Relaxed structures: Nb4Rh

In Nb4Rh, every Rh atom was replaced by Co or Ir. Each began in the structure of Nb4Rh, and the atoms and the lattice relaxed within its symmetry.

Nb4Rh (I4/m), relaxed in LDA (VASP):
{"group": "I4/m", "cell": {"a": 7.103, "c": 3.288}, "sites": [["Nb", "8h", 0.1022, 0.7007, 0.5], ["Rh", "2a", 0, 0, 0]]}

Nb4Rh (I4/m), relaxed in SOGGA11 (VASP):
{"group": "I4/m", "cell": {"a": 7.158, "c": 3.304}, "sites": [["Nb", "8h", 0.1035, 0.6995, 0.5], ["Rh", "2a", 0, 0, 0]]}

Nb4Rh (I4/m), relaxed in HISS (our DFT code):
{"group": "I4/m", "cell": {"a": 7.152, "c": 3.299}, "sites": [["Nb", "8h", 0.1004, 0.7015, 0.5], ["Rh", "2a", 0, 0, 0]]}

Nb4Rh (I4/m), relaxed in vdW-DF-cx (SIESTA):
{"group": "I4/m", "cell": {"a": 7.146, "c": 3.297}, "sites": [["Nb", "8h", 0.1023, 0.7003, 0.5], ["Rh", "2a", 0, 0, 0]]}

Nb4Co (I4/m), relaxed in PBEsol (our DFT code):
{"group": "I4/m", "cell": {"a": 7.027, "c": 3.258}, "sites": [["Co", "2a", 0, 0, 0], ["Nb", "8h", 0.0994, 0.7054, 0.5]]}

Nb4Co (I4/m), relaxed in SOGGA11 (VASP):
{"group": "I4/m", "cell": {"a": 7.085, "c": 3.278}, "sites": [["Co", "2a", 0, 0, 0], ["Nb", "8h", 0.1021, 0.7027, 0.5]]}

Nb4Co (I4/m), relaxed in HSE06 (our DFT code):
{"group": "I4/m", "cell": {"a": 7.07, "c": 3.268}, "sites": [["Co", "2a", 0, 0, 0], ["Nb", "8h", 0.0982, 0.7058, 0.5]]}

Nb4Ir (I4/m), relaxed in PBEsol (our DFT code):
{"group": "I4/m", "cell": {"a": 7.122, "c": 3.3}, "sites": [["Ir", "2a", 0, 0, 0], ["Nb", "8h", 0.1027, 0.7011, 0.5]]}

Nb4Ir (I4/m), relaxed in LDA (VASP):
{"group": "I4/m", "cell": {"a": 7.109, "c": 3.297}, "sites": [["Ir", "2a", 0, 0, 0], ["Nb", "8h", 0.1027, 0.7011, 0.5]]}

Nb4Ir (I4/m), relaxed in SOGGA11 (VASP):
{"group": "I4/m", "cell": {"a": 7.151, "c": 3.312}, "sites": [["Ir", "2a", 0, 0, 0], ["Nb", "8h", 0.1036, 0.7009, 0.5]]}

Nb4Ir (I4/m), relaxed in HISS (our DFT code):
{"group": "I4/m", "cell": {"a": 7.168, "c": 3.286}, "sites": [["Ir", "2a", 0, 0, 0], ["Nb", "8h", 0.1014, 0.7023, 0.5]]}

Nb4Ir (I4/m), relaxed in HSE06 (our DFT code):
{"group": "I4/m", "cell": {"a": 7.163, "c": 3.298}, "sites": [["Ir", "2a", 0, 0, 0], ["Nb", "8h", 0.102, 0.7017, 0.5]]}

Nb4Ir (I4/m), relaxed in vdW-DF-cx (SIESTA):
{"group": "I4/m", "cell": {"a": 7.147, "c": 3.301}, "sites": [["Ir", "2a", 0, 0, 0], ["Nb", "8h", 0.1027, 0.701, 0.5]]}

Nb4Co (I4/m), held on the lattice of Nb4Rh, relaxed in r2SCAN (our DFT code):
{"group": "I4/m", "cell": {"a": 7.183, "c": 3.317}, "sites": [["Co", "2a", 0, 0, 0], ["Nb", "8h", 0.0988, 0.7057, 0.5]]}

Nb4Co (I4/m), held on the lattice of Nb4Rh, relaxed in PBEsol (our DFT code):
{"group": "I4/m", "cell": {"a": 7.122, "c": 3.293}, "sites": [["Co", "2a", 0, 0, 0], ["Nb", "8h", 0.0992, 0.7053, 0.5]]}

Nb4Co (I4/m), held on the lattice of Nb4Rh, relaxed in SOGGA11 (VASP):
{"group": "I4/m", "cell": {"a": 7.159, "c": 3.304}, "sites": [["Co", "2a", 0, 0, 0], ["Nb", "8h", 0.102, 0.7025, 0.5]]}

Nb4Co (I4/m), held on the lattice of Nb4Rh, relaxed in HSE06 (our DFT code):
{"group": "I4/m", "cell": {"a": 7.154, "c": 3.303}, "sites": [["Co", "2a", 0, 0, 0], ["Nb", "8h", 0.0978, 0.7055, 0.5]]}
